Tetragonal Rb4KI5 from first principles

The starting structure is a calculated one from the Alexandria database (agm003653075).

How was it computed?
The geometry is from HSE06 (our DFT code, 420 eV cutoff) under symmetry constraints. Single-point runs followed with r2SCAN+SOC (our DFT code). Values from r2SCAN (our DFT code) and the machine-learned potential MACE-MPA-0 follow a separate relaxation.

Computing times, on virtual CPUs of a shared AMD EPYC server
Method | k-points | One run
HSE06 (our DFT code) | 5×5×5 | 40 s on 12 CPUs
HSE06 (VASP) | 3×3×3 | not given
r2SCAN (our DFT code) | 5×5×5 | 81 s on 1 CPU
r2SCAN+SOC (our DFT code) | 5×5×5 | 67 s on 4 CPUs
HSEsol (VASP) | 3×3×3 | not given
MACE-MPA-0 | n/a | under 1 s on 1 CPU
One run is the wall time to compute the 10-atom cell from scratch, at fixed geometry with those k-points, plus any analysis of its bands, orbitals and charges, which differs between methods. Semilocal runs correct the energies, forces and stresses of HSE06 (VASP) and HSEsol (VASP) for a coarse k-mesh, and a single run's time leaves them out.

The formation energy's elemental references include the I2 molecule.

Where are the atoms?
data_Rb4KI5
_symmetry_space_group_name_H-M 'I4/mmm'
_symmetry_Int_Tables_number 139
_cell_length_a 5.229
_cell_length_b 5.229
_cell_length_c 36.922
_cell_angle_alpha 90
_cell_angle_beta 90
_cell_angle_gamma 90
loop_
_atom_site_label
_atom_site_fract_x
_atom_site_fract_y
_atom_site_fract_z
K1 0 0 0
Rb1 0 0 0.1992
Rb2 0 0 0.4009
I1 0 0 0.5
I2 0 0 0.0978
I3 0 0 0.3002

K has 6 I at 3.61 to 3.70 Å; Rb has 6 I at 3.66 to 3.75 Å.

What does the calculation predict?
Property | Method and value
Band gap (eV) | HSE06 gives 4.79, r2SCAN gives 4.46, r2SCAN+SOC gives 4.11
Formation energy (eV/atom) | HSE06 gives −1.706, r2SCAN gives −1.843, MACE-MPA-0 gives −1.633
Volume per atom (Å³) | HSE06 gives 50.47, r2SCAN gives 49.53, MACE-MPA-0 gives 50.64
Bulk modulus (GPa) | MACE-MPA-0 gives 9
Harmonic-mean electron mass (m_e) | r2SCAN gives 0.345, r2SCAN+SOC gives 0.348
Harmonic-mean hole mass (m_e) | r2SCAN gives 1.28, r2SCAN+SOC gives 1.16

In HSE06 the gap is direct; the valence edge is mainly I p; the conduction edge is mainly I s and Rb s.

What is known of its stability?
At 0 K, PBEsol in our DFT code finds no imaginary vibration at the zone centre.